Relaxed structures: LaCuZnGa2

Films of LaCuZnGa2 with (100) faces were cut to different thicknesses. Each has the bulk's composition, and bare surfaces. The in-plane lattice was held at the bulk's, and all atoms relaxed.

LaCuZnGa2 (I-4m2), relaxed in r2SCAN+SOC:
{"group": "I-4m2", "cell": {"a": 4.287, "c": 10.296}, "sites": [["Cu", "2d", 0, 0.5, 0.75], ["Ga", "4e", 0, 0, 0.377], ["La", "2a", 0, 0, 0], ["Zn", "2c", 0, 0.5, 0.25]]}

The (100) surface of LaCuZnGa2 (I-4m2), 4.3 Å film, relaxed in r2SCAN:
10
Lattice="4.2876 0 0 0 10.2953 0 0 0 15.1291" pbc="T T F"
Ga 2.144 1.26 6.31
Zn 0 2.636 6.34
Ga 2.144 8.877 6.48
La 2.144 5.202 6.778
Cu 0 7.764 6.792
Cu 2.144 2.616 8.337
La 0 0.055 8.351
Ga 0 3.729 8.649
Ga 0 6.407 8.819
Zn 2.144 7.783 8.789

The (100) surface of LaCuZnGa2 (I-4m2), 4.3 Å film, relaxed in PBEsol:
10
Lattice="4.2507 0 0 0 10.1862 0 0 0 15.1291" pbc="T T F"
Ga 2.125 1.26 6.277
Zn 0 2.648 6.338
Ga 2.125 8.758 6.429
Cu 0 7.642 6.772
La 2.125 5.157 6.852
La 0 0.064 8.277
Cu 2.125 2.549 8.357
Ga 0 3.665 8.7
Zn 2.125 7.741 8.791
Ga 0 6.353 8.852

The (100) surface of LaCuZnGa2 (I-4m2), 4.3 Å film, relaxed in r2SCAN+SOC:
10
Lattice="4.2868 0 0 0 10.2959 0 0 0 15.1291" pbc="T T F"
Ga 2.143 1.257 6.314
Zn 0 2.633 6.347
Ga 2.143 8.881 6.479
La 2.143 5.205 6.777
Cu 0 7.764 6.794
Cu 2.143 2.616 8.335
La 0 0.057 8.352
Ga 0 3.733 8.65
Ga 0 6.405 8.815
Zn 2.143 7.781 8.782

The (100) surface of LaCuZnGa2 (I-4m2), 6.4 Å film, relaxed in r2SCAN:
15
Lattice="4.2876 0 0 0 10.2953 0 0 0 17.2581" pbc="T T F"
Zn 0 2.621 6.401
Ga 2.144 8.981 6.449
Ga 2.144 1.334 6.505
La 2.144 5.123 6.536
Cu 0 7.786 6.766
La 0 0.063 8.629
Cu 2.144 2.613 8.629
Ga 0 3.793 8.629
Ga 0 6.255 8.629
Zn 2.144 7.654 8.629
Cu 0 7.786 10.492
La 2.144 5.123 10.723
Ga 2.144 1.334 10.754
Ga 2.144 8.981 10.809
Zn 0 2.621 10.857

The (100) surface of LaCuZnGa2 (I-4m2), 6.4 Å film, relaxed in PBEsol:
15
Lattice="4.2507 0 0 0 10.1862 0 0 0 17.2581" pbc="T T F"
Zn 0 2.611 6.399
Ga 2.125 8.884 6.448
Ga 2.125 1.318 6.511
La 2.125 5.081 6.558
Cu 0 7.69 6.761
La 0 0.052 8.629
Cu 2.125 2.578 8.629
Ga 0 3.746 8.629
Ga 0 6.185 8.629
Zn 2.125 7.577 8.629
Cu 0 7.69 10.497
Ga 2.125 1.318 10.747
La 2.125 5.081 10.7
Ga 2.125 8.884 10.81
Zn 0 2.611 10.859

The (100) surface of LaCuZnGa2 (I-4m2), 6.4 Å film, relaxed in r2SCAN+SOC:
15
Lattice="4.2868 0 0 0 10.2959 0 0 0 17.2581" pbc="T T F"
Zn 0 2.623 6.39
Ga 2.143 1.339 6.499
La 2.143 5.114 6.536
Ga 2.143 8.989 6.459
Cu 0 7.791 6.778
La 0 0.073 8.629
Cu 2.143 2.61 8.629
Ga 0 3.784 8.629
Ga 0 6.245 8.629
Zn 2.143 7.65 8.629
Cu 0 7.791 10.48
La 2.143 5.114 10.722
Ga 2.143 1.339 10.759
Ga 2.143 8.989 10.799
Zn 0 2.623 10.868

The (100) surface of LaCuZnGa2 (I-4m2), 8.5 Å film, relaxed in r2SCAN:
20
Lattice="4.2876 0 0 0 10.2953 0 0 0 19.3872" pbc="T T F"
Zn 0 2.641 6.282
Ga 2.144 1.508 6.526
Ga 2.144 9.125 6.474
La 2.144 4.925 6.578
Cu 0 7.889 6.843
La 0 0.102 8.514
Ga 0 3.731 8.614
Ga 0 6.22 8.573
Zn 2.144 7.617 8.554
Cu 2.144 2.571 8.872
Cu 0 7.719 10.515
Ga 2.144 1.072 10.815
Zn 0 2.47 10.833
Ga 2.144 8.878 10.774
La 2.144 5.25 10.873
Cu 2.144 2.742 12.544
La 0 10.072 12.809
Ga 0 3.977 12.913
Ga 0 6.655 12.862
Zn 2.144 7.789 13.106

The (100) surface of LaCuZnGa2 (I-4m2), 8.5 Å film, relaxed in PBEsol:
20
Lattice="4.2507 0 0 0 10.1862 0 0 0 19.3872" pbc="T T F"
Zn 0 2.639 6.278
Ga 2.125 9.026 6.486
Ga 2.125 1.491 6.55
La 2.125 4.905 6.608
Cu 0 7.78 6.855
La 0 0.088 8.522
Ga 0 3.686 8.609
Ga 0 6.145 8.606
Zn 2.125 7.536 8.576
Cu 2.125 2.541 8.865
Cu 0 7.635 10.523
Ga 2.125 1.052 10.781
Zn 0 2.443 10.812
Ga 2.125 8.779 10.778
La 2.125 5.181 10.865
Cu 2.125 2.687 12.532
Ga 0 6.584 12.837
La 0 9.998 12.78
Ga 0 3.933 12.901
Zn 2.125 7.732 13.109

The (100) surface of LaCuZnGa2 (I-4m2), 8.5 Å film, relaxed in r2SCAN+SOC:
20
Lattice="4.2868 0 0 0 10.2959 0 0 0 19.3872" pbc="T T F"
Zn 0 2.638 6.281
Ga 2.143 1.504 6.525
Ga 2.143 9.126 6.473
La 2.143 4.925 6.579
Cu 0 7.891 6.839
La 0 0.101 8.517
Ga 0 3.731 8.614
Ga 0 6.222 8.57
Zn 2.143 7.62 8.553
Cu 2.143 2.571 8.872
Cu 0 7.719 10.515
Ga 2.143 1.074 10.817
Zn 0 2.472 10.834
Ga 2.143 8.879 10.773
La 2.143 5.249 10.87
Cu 2.143 2.743 12.548
La 0 10.073 12.809
Ga 0 3.978 12.914
Ga 0 6.652 12.863
Zn 2.143 7.786 13.106
